Relaxed structures: HfSnS2Te2

A uniaxial stress strained HfSnS2Te2 along [11-20]. Positive strain is tensile. The atoms and the rest of the lattice relaxed, so that the only stress is the imposed one.

HfSnS2Te2 (P3m1), relaxed in HSE06+D3(BJ) (our DFT code):
{"group": "P3m1", "cell": {"a": 3.791, "c": 12.32}, "sites": [["Hf", "1c", "2/3", "1/3", 0.1108], ["S", "1a", 0, 0, 0.0065], ["S", "1a", 0, 0, 0.4983], ["Sn", "1b", "1/3", "2/3", 0.6131], ["Te", "1b", "1/3", "2/3", 0.2616], ["Te", "1c", "2/3", "1/3", 0.7597]]}

HfSnS2Te2 (P3m1), relaxed in rev-vdW-DF2 (CP2K):
{"group": "P3m1", "cell": {"a": 3.844, "c": 13.002}, "sites": [["Hf", "1c", "2/3", "1/3", 0.1141], ["S", "1a", 0, 0, 0.0165], ["S", "1a", 0, 0, 0.4939], ["Sn", "1b", "1/3", "2/3", 0.6069], ["Te", "1b", "1/3", "2/3", 0.2588], ["Te", "1c", "2/3", "1/3", 0.7598]]}

HfSnS2Te2 (P3m1), +1% uniaxial strain along [11-20], relaxed in r2SCAN+D3(BJ) (our DFT code):
{"group": "Cm", "cell": {"a": 6.619, "b": 3.873, "c": 12.883, "beta": 90.11}, "sites": [["Hf", "2a", 0.1708, 0.5, 0.8887], ["S", "2a", 0.0056, 0, 0.9865], ["S", "2a", 0.4958, 0.5, 0.4975], ["Sn", "2a", 0.3281, 0, 0.3875], ["Te", "2a", 0.1637, 0.5, 0.245], ["Te", "2a", 0.3361, 0, 0.7448]]}

HfSnS2Te2 (P3m1), +1% uniaxial strain along [11-20], relaxed in rVV10 (our DFT code):
{"group": "Cm", "cell": {"a": 6.684, "b": 3.918, "c": 12.917, "beta": 91.03}, "sites": [["Hf", "2a", 0.1799, 0.5, 0.888], ["S", "2a", 0.018, 0, 0.9862], ["S", "2a", 0.49, 0.5, 0.5039], ["Sn", "2a", 0.32, 0, 0.3911], ["Te", "2a", 0.1516, 0.5, 0.2394], ["Te", "2a", 0.3405, 0, 0.7413]]}

HfSnS2Te2 (P3m1), +1% uniaxial strain along [11-20], relaxed in HSE06+D3(BJ) (our DFT code):
{"group": "Cm", "cell": {"a": 6.536, "b": 3.829, "c": 12.299, "beta": 90.14}, "sites": [["Hf", "2a", 0.171, 0.5, 0.8891], ["S", "2a", 0.0061, 0, 0.9931], ["S", "2a", 0.4952, 0.5, 0.5017], ["Sn", "2a", 0.3285, 0, 0.3871], ["Te", "2a", 0.1634, 0.5, 0.2405], ["Te", "2a", 0.3358, 0, 0.7385]]}

HfSnS2Te2 (P3m1), +2% uniaxial strain along [11-20], relaxed in r2SCAN+D3(BJ) (our DFT code):
{"group": "Cm", "cell": {"a": 6.602, "b": 3.911, "c": 12.85, "beta": 90.06}, "sites": [["Hf", "2a", 0.173, 0.5, 0.8889], ["S", "2a", 0.0087, 0, 0.9865], ["S", "2a", 0.4929, 0.5, 0.4973], ["Sn", "2a", 0.325, 0, 0.3872], ["Te", "2a", 0.1627, 0.5, 0.245], ["Te", "2a", 0.3377, 0, 0.7451]]}

HfSnS2Te2 (P3m1), +2% uniaxial strain along [11-20], relaxed in rVV10 (our DFT code):
{"group": "Cm", "cell": {"a": 6.654, "b": 3.957, "c": 12.888, "beta": 91.47}, "sites": [["Hf", "2a", 0.186, 0.5, 0.8882], ["S", "2a", 0.027, 0, 0.9861], ["S", "2a", 0.4843, 0.5, 0.5039], ["Sn", "2a", 0.3136, 0, 0.391], ["Te", "2a", 0.1454, 0.5, 0.2394], ["Te", "2a", 0.3437, 0, 0.7414]]}

HfSnS2Te2 (P3m1), +2% uniaxial strain along [11-20], relaxed in HSE06+D3(BJ) (our DFT code):
{"group": "Cm", "cell": {"a": 6.514, "b": 3.867, "c": 12.272, "beta": 90.15}, "sites": [["Hf", "2a", 0.1734, 0.5, 0.8891], ["S", "2a", 0.0098, 0, 0.9928], ["S", "2a", 0.4923, 0.5, 0.5016], ["Sn", "2a", 0.3256, 0, 0.3871], ["Te", "2a", 0.1619, 0.5, 0.2407], ["Te", "2a", 0.337, 0, 0.7386]]}

HfSnS2Te2 (P3m1), +3% uniaxial strain along [11-20], relaxed in r2SCAN+D3(BJ) (our DFT code) (doubtful: two programs disagree under rVV10):
{"group": "Cm", "cell": {"a": 6.58, "b": 3.949, "c": 12.812, "beta": 90.1}, "sites": [["Hf", "2a", 0.1748, 0.5, 0.889], ["S", "2a", 0.012, 0, 0.9863], ["S", "2a", 0.4903, 0.5, 0.4974], ["Sn", "2a", 0.3227, 0, 0.3873], ["Te", "2a", 0.1616, 0.5, 0.245], ["Te", "2a", 0.3386, 0, 0.7451]]}

HfSnS2Te2 (P3m1), +3% uniaxial strain along [11-20], relaxed in rVV10 (our DFT code) (doubtful: two programs disagree under rVV10):
{"group": "Cm", "cell": {"a": 6.625, "b": 3.996, "c": 12.841, "beta": 91.86}, "sites": [["Hf", "2a", 0.1914, 0.5, 0.8884], ["S", "2a", 0.0351, 0, 0.9862], ["S", "2a", 0.4789, 0.5, 0.5039], ["Sn", "2a", 0.3077, 0, 0.391], ["Te", "2a", 0.1403, 0.5, 0.2392], ["Te", "2a", 0.3465, 0, 0.7414]]}

HfSnS2Te2 (P3m1), +3% uniaxial strain along [11-20], relaxed in HSE06+D3(BJ) (our DFT code):
{"group": "Cm", "cell": {"a": 6.496, "b": 3.905, "c": 12.24, "beta": 90.13}, "sites": [["Hf", "2a", 0.1755, 0.5, 0.8893], ["S", "2a", 0.0131, 0, 0.9926], ["S", "2a", 0.4891, 0.5, 0.5016], ["Sn", "2a", 0.3228, 0, 0.3872], ["Te", "2a", 0.161, 0.5, 0.2406], ["Te", "2a", 0.3385, 0, 0.7388]]}

HfSnS2Te2 (P3m1), +3% uniaxial strain along [11-20], relaxed in rev-vdW-DF2 (CP2K):
{"group": "Cm", "cell": {"a": 6.576, "b": 3.96, "c": 12.889, "beta": 90.67}, "sites": [["Hf", "2a", 0.1808, 0.5, 0.8876], ["S", "2a", 0.0205, 0, 0.9842], ["S", "2a", 0.4839, 0.5, 0.5047], ["Sn", "2a", 0.3174, 0, 0.3916], ["Te", "2a", 0.1555, 0.5, 0.2396], ["Te", "2a", 0.3419, 0, 0.7423]]}

HfSnS2Te2 (P3m1), +3% uniaxial strain along [11-20], other dimensions held, relaxed in r2SCAN+D3(BJ) (our DFT code):
{"group": "Cm", "cell": {"a": 6.641, "b": 3.949, "c": 12.911, "beta": 90.0}, "sites": [["Hf", "2a", 0.1723, 0.5, 0.1111], ["S", "2a", 0.0081, 0, 0.0151], ["S", "2a", 0.4934, 0.5, 0.5038], ["Sn", "2a", 0.3256, 0, 0.613], ["Te", "2a", 0.1636, 0.5, 0.7535], ["Te", "2a", 0.3371, 0, 0.2536]]}

HfSnS2Te2 (P3m1), +3% uniaxial strain along [11-20], other dimensions held, relaxed in rVV10 (our DFT code):
{"group": "Cm", "cell": {"a": 6.719, "b": 3.996, "c": 12.94, "beta": 90.0}, "sites": [["Hf", "2a", 0.1717, 0.5, 0.1116], ["S", "2a", 0.0079, 0, 0.0157], ["S", "2a", 0.4921, 0.5, 0.4977], ["Sn", "2a", 0.3265, 0, 0.6095], ["Te", "2a", 0.1646, 0.5, 0.7587], ["Te", "2a", 0.3371, 0, 0.2569]]}

HfSnS2Te2 (P3m1), +3% uniaxial strain along [11-20], other dimensions held, relaxed in HSE06+D3(BJ) (our DFT code):
{"group": "Cm", "cell": {"a": 6.566, "b": 3.905, "c": 12.321, "beta": 90.0}, "sites": [["Hf", "2a", 0.1723, 0.5, 0.1105], ["S", "2a", 0.008, 0, 0.0087], ["S", "2a", 0.4932, 0.5, 0.4999], ["Sn", "2a", 0.3264, 0, 0.6132], ["Te", "2a", 0.1637, 0.5, 0.7581], ["Te", "2a", 0.3363, 0, 0.2596]]}
